Relaxed structures: Cs2La2SSe3

In Cs2La2SSe3, every S atom was replaced by O or Te. Each began in the structure of Cs2La2SSe3, and the atoms and the lattice relaxed within its symmetry.

Cs2La2SSe3 (P3m1), relaxed in optPBE-vdW (VASP):
{"group": "P3m1", "cell": {"a": 4.454, "c": 16.642}, "sites": [["Cs", "1a", 0, 0, 0.9994], ["Cs", "1b", "1/3", "2/3", 0.4917], ["La", "1c", "2/3", "1/3", 0.2379], ["La", "1c", "2/3", "1/3", 0.7459], ["S", "1b", "1/3", "2/3", 0.1501], ["Se", "1a", 0, 0, 0.3371], ["Se", "1a", 0, 0, 0.6477], ["Se", "1b", "1/3", "2/3", 0.8447]]}

Cs2La2SSe3 (P3m1), relaxed in B3LYP (VASP):
{"group": "P3m1", "cell": {"a": 4.508, "c": 16.821}, "sites": [["Cs", "1a", 0, 0, 0.999], ["Cs", "1b", "1/3", "2/3", 0.4917], ["La", "1c", "2/3", "1/3", 0.2384], ["La", "1c", "2/3", "1/3", 0.7457], ["S", "1b", "1/3", "2/3", 0.1515], ["Se", "1a", 0, 0, 0.336], ["Se", "1a", 0, 0, 0.6491], ["Se", "1b", "1/3", "2/3", 0.8431]]}

Cs2La2SSe3 (P3m1), relaxed in HSE06 (VASP):
{"group": "P3m1", "cell": {"a": 4.435, "c": 16.559}, "sites": [["Cs", "1a", 0, 0, 0.9989], ["Cs", "1b", "1/3", "2/3", 0.4916], ["La", "1c", "2/3", "1/3", 0.2382], ["La", "1c", "2/3", "1/3", 0.7458], ["S", "1b", "1/3", "2/3", 0.1509], ["Se", "1a", 0, 0, 0.3367], ["Se", "1a", 0, 0, 0.6485], ["Se", "1b", "1/3", "2/3", 0.8438]]}

Cs2La2SSe3 (P3m1), relaxed in PBEsol+D3(BJ) (SIESTA):
{"group": "P3m1", "cell": {"a": 4.335, "c": 16.049}, "sites": [["Cs", "1a", 0, 0, 0.9996], ["Cs", "1b", "1/3", "2/3", 0.4918], ["La", "1c", "2/3", "1/3", 0.2378], ["La", "1c", "2/3", "1/3", 0.7459], ["S", "1b", "1/3", "2/3", 0.1473], ["Se", "1a", 0, 0, 0.3399], ["Se", "1a", 0, 0, 0.6448], ["Se", "1b", "1/3", "2/3", 0.8475]]}

Cs2La2OSe3 (P3m1), unstable to distortion according to a learned potential, relaxed in r2SCAN (VASP):
{"group": "P3m1", "cell": {"a": 4.239, "c": 16.238}, "sites": [["Cs", "1a", 0, 0, 0.0159], ["Cs", "1b", "1/3", "2/3", 0.4808], ["La", "1c", "2/3", "1/3", 0.2161], ["La", "1c", "2/3", "1/3", 0.7514], ["O", "1b", "1/3", "2/3", 0.1586], ["Se", "1a", 0, 0, 0.3246], ["Se", "1a", 0, 0, 0.6478], ["Se", "1b", "1/3", "2/3", 0.8594]]}

Cs2La2OSe3 (P3m1), unstable to distortion according to a learned potential, relaxed in B3LYP (VASP):
{"group": "P3m1", "cell": {"a": 4.304, "c": 16.491}, "sites": [["Cs", "1a", 0, 0, 0.0135], ["Cs", "1b", "1/3", "2/3", 0.4808], ["La", "1c", "2/3", "1/3", 0.2179], ["La", "1c", "2/3", "1/3", 0.7507], ["O", "1b", "1/3", "2/3", 0.1601], ["Se", "1a", 0, 0, 0.3253], ["Se", "1a", 0, 0, 0.6487], ["Se", "1b", "1/3", "2/3", 0.8576]]}

Cs2La2OSe3 (P3m1), unstable to distortion according to a learned potential, relaxed in HSE06 (VASP):
{"group": "P3m1", "cell": {"a": 4.231, "c": 16.237}, "sites": [["Cs", "1a", 0, 0, 0.0141], ["Cs", "1b", "1/3", "2/3", 0.4804], ["La", "1c", "2/3", "1/3", 0.2169], ["La", "1c", "2/3", "1/3", 0.751], ["O", "1b", "1/3", "2/3", 0.1595], ["Se", "1a", 0, 0, 0.3256], ["Se", "1a", 0, 0, 0.6479], ["Se", "1b", "1/3", "2/3", 0.859]]}

Cs2La2TeSe3 (P3m1), relaxed in optPBE-vdW (VASP):
{"group": "P3m1", "cell": {"a": 4.557, "c": 17.093}, "sites": [["Cs", "1a", 0, 0, 0.9847], ["Cs", "1b", "1/3", "2/3", 0.4984], ["La", "1c", "2/3", "1/3", 0.2556], ["La", "1c", "2/3", "1/3", 0.7413], ["Se", "1a", 0, 0, 0.3474], ["Se", "1a", 0, 0, 0.648], ["Se", "1b", "1/3", "2/3", 0.8341], ["Te", "1b", "1/3", "2/3", 0.145]]}

Cs2La2TeSe3 (P3m1), relaxed in r2SCAN (VASP):
{"group": "P3m1", "cell": {"a": 4.544, "c": 17.057}, "sites": [["Cs", "1a", 0, 0, 0.9847], ["Cs", "1b", "1/3", "2/3", 0.4986], ["La", "1c", "2/3", "1/3", 0.2557], ["La", "1c", "2/3", "1/3", 0.7413], ["Se", "1a", 0, 0, 0.3468], ["Se", "1a", 0, 0, 0.6486], ["Se", "1b", "1/3", "2/3", 0.8332], ["Te", "1b", "1/3", "2/3", 0.1456]]}

Cs2La2TeSe3 (P3m1), relaxed in B3LYP (VASP):
{"group": "P3m1", "cell": {"a": 4.616, "c": 17.286}, "sites": [["Cs", "1a", 0, 0, 0.985], ["Cs", "1b", "1/3", "2/3", 0.4985], ["La", "1c", "2/3", "1/3", 0.2554], ["La", "1c", "2/3", "1/3", 0.7413], ["Se", "1a", 0, 0, 0.3458], ["Se", "1a", 0, 0, 0.6493], ["Se", "1b", "1/3", "2/3", 0.8326], ["Te", "1b", "1/3", "2/3", 0.1465]]}

Cs2La2TeSe3 (P3m1), relaxed in PBEsol+D3(BJ) (SIESTA):
{"group": "P3m1", "cell": {"a": 4.423, "c": 16.488}, "sites": [["Cs", "1a", 0, 0, 0.9844], ["Cs", "1b", "1/3", "2/3", 0.4983], ["La", "1c", "2/3", "1/3", 0.2558], ["La", "1c", "2/3", "1/3", 0.7413], ["Se", "1a", 0, 0, 0.3506], ["Se", "1a", 0, 0, 0.6451], ["Se", "1b", "1/3", "2/3", 0.8371], ["Te", "1b", "1/3", "2/3", 0.1419]]}
